Relaxed structures: TiW2NiSi4

In TiW2NiSi4, every W atom was replaced by Nb, Mo or Ta. Each began in the structure of TiW2NiSi4, and the atoms and the lattice relaxed within its symmetry.

TiW2NiSi4 (Pm), relaxed in PBEsol:
{"group": "Pm", "cell": {"a": 4.794, "b": 4.075, "c": 5.651, "beta": 101.48}, "sites": [["Ni", "1b", 0.0497, 0.5, 0.9074], ["Si", "1a", 0.2246, 0, 0.5459], ["Si", "1a", 0.2783, 0, 0.9953], ["Si", "1b", 0.5668, 0.5, 0.9026], ["Si", "1b", 0.9235, 0.5, 0.4755], ["Ti", "1b", 0.3935, 0.5, 0.3131], ["W", "1a", 0.7349, 0, 0.6817], ["W", "1a", 0.8286, 0, 0.1784]]}

TiNb2NiSi4 (Pm), relaxed in r2SCAN:
{"group": "Pm", "cell": {"a": 4.906, "b": 3.7, "c": 6.546, "beta": 99.56}, "sites": [["Nb", "1a", 0.7242, 0, 0.6764], ["Nb", "1a", 0.8445, 0, 0.1775], ["Ni", "1b", 0.0477, 0.5, 0.9213], ["Si", "1a", 0.2161, 0, 0.5403], ["Si", "1a", 0.2915, 0, 0.9984], ["Si", "1b", 0.5763, 0.5, 0.9261], ["Si", "1b", 0.9122, 0.5, 0.4638], ["Ti", "1b", 0.3875, 0.5, 0.2963]]}

TiNb2NiSi4 (Pm), relaxed in HSE06:
{"group": "Pm", "cell": {"a": 4.895, "b": 3.683, "c": 6.531, "beta": 99.59}, "sites": [["Nb", "1a", 0.7245, 0, 0.6743], ["Nb", "1a", 0.8424, 0, 0.1776], ["Ni", "1b", 0.0493, 0.5, 0.9212], ["Si", "1a", 0.2168, 0, 0.5424], ["Si", "1a", 0.2898, 0, 0.0019], ["Si", "1b", 0.5769, 0.5, 0.9236], ["Si", "1b", 0.9109, 0.5, 0.4617], ["Ti", "1b", 0.3895, 0.5, 0.2973]]}

TiMo2NiSi4 (Pm), unstable to distortion according to a learned potential, relaxed in PBEsol:
{"group": "Pm", "cell": {"a": 4.789, "b": 3.917, "c": 5.844, "beta": 99.94}, "sites": [["Mo", "1a", 0.7167, 0, 0.6786], ["Mo", "1a", 0.8437, 0, 0.1794], ["Ni", "1b", 0.0563, 0.5, 0.8978], ["Si", "1a", 0.2122, 0, 0.5513], ["Si", "1a", 0.2946, 0, 0.9944], ["Si", "1b", 0.5861, 0.5, 0.9215], ["Si", "1b", 0.9075, 0.5, 0.4728], ["Ti", "1b", 0.383, 0.5, 0.3043]]}

TiMo2NiSi4 (Pm), unstable to distortion according to a learned potential, relaxed in r2SCAN (doubtful: it relaxed to a cell whose proportions differ from the given one's by over 8%):
{"group": "Pm", "cell": {"a": 4.921, "b": 3.641, "c": 6.11, "beta": 94.87}, "sites": [["Mo", "1a", 0.6663, 0, 0.6665], ["Mo", "1a", 0.8652, 0, 0.1821], ["Ni", "1b", 0.0775, 0.5, 0.8525], ["Si", "1a", 0.1754, 0, 0.5769], ["Si", "1a", 0.3221, 0, 0.0025], ["Si", "1b", 0.63, 0.5, 0.9476], ["Si", "1b", 0.8888, 0.5, 0.4632], ["Ti", "1b", 0.3747, 0.5, 0.3087]]}

TiTa2NiSi4 (Pm), relaxed in r2SCAN:
{"group": "Pm", "cell": {"a": 4.886, "b": 3.683, "c": 6.575, "beta": 100.29}, "sites": [["Ni", "1b", 0.0427, 0.5, 0.9259], ["Si", "1a", 0.2218, 0, 0.5412], ["Si", "1a", 0.2869, 0, 0.0049], ["Si", "1b", 0.567, 0.5, 0.9189], ["Si", "1b", 0.9166, 0.5, 0.4607], ["Ta", "1a", 0.7345, 0, 0.6751], ["Ta", "1a", 0.8398, 0, 0.175], ["Ti", "1b", 0.3907, 0.5, 0.2983]]}

TiTa2NiSi4 (Pm), relaxed in HSE06:
{"group": "Pm", "cell": {"a": 4.883, "b": 3.672, "c": 6.576, "beta": 100.31}, "sites": [["Ni", "1b", 0.0442, 0.5, 0.9261], ["Si", "1a", 0.2225, 0, 0.5426], ["Si", "1a", 0.285, 0, 0.0083], ["Si", "1b", 0.5672, 0.5, 0.9166], ["Si", "1b", 0.9164, 0.5, 0.459], ["Ta", "1a", 0.7345, 0, 0.673], ["Ta", "1a", 0.8377, 0, 0.175], ["Ti", "1b", 0.3926, 0.5, 0.2992]]}

TiNb2NiSi4 (Pm), held on the lattice of TiW2NiSi4, relaxed in PBEsol:
{"group": "Pm", "cell": {"a": 4.794, "b": 4.075, "c": 5.651, "beta": 101.48}, "sites": [["Nb", "1a", 0.7524, 0, 0.6846], ["Nb", "1a", 0.8179, 0, 0.1822], ["Ni", "1b", 0.0413, 0.5, 0.9145], ["Si", "1a", 0.2354, 0, 0.5442], ["Si", "1a", 0.2739, 0, 0.9885], ["Si", "1b", 0.5484, 0.5, 0.8944], ["Si", "1b", 0.9334, 0.5, 0.4774], ["Ti", "1b", 0.3974, 0.5, 0.3143]]}

TiNb2NiSi4 (Pm), held on the lattice of TiW2NiSi4, relaxed in r2SCAN:
{"group": "Pm", "cell": {"a": 4.775, "b": 4.014, "c": 5.786, "beta": 100.2}, "sites": [["Nb", "1a", 0.7427, 0, 0.6865], ["Nb", "1a", 0.8236, 0, 0.1832], ["Ni", "1b", 0.0442, 0.5, 0.9112], ["Si", "1a", 0.2299, 0, 0.542], ["Si", "1a", 0.2795, 0, 0.9797], ["Si", "1b", 0.5572, 0.5, 0.911], ["Si", "1b", 0.9301, 0.5, 0.4798], ["Ti", "1b", 0.3928, 0.5, 0.3066]]}

TiNb2NiSi4 (Pm), held on the lattice of TiW2NiSi4, relaxed in HSE06:
{"group": "Pm", "cell": {"a": 4.772, "b": 4.081, "c": 5.672, "beta": 100.72}, "sites": [["Nb", "1a", 0.7495, 0, 0.686], ["Nb", "1a", 0.8162, 0, 0.1834], ["Ni", "1b", 0.0438, 0.5, 0.9149], ["Si", "1a", 0.2336, 0, 0.5418], ["Si", "1a", 0.2739, 0, 0.9834], ["Si", "1b", 0.5524, 0.5, 0.8983], ["Si", "1b", 0.9331, 0.5, 0.4798], ["Ti", "1b", 0.3976, 0.5, 0.3124]]}
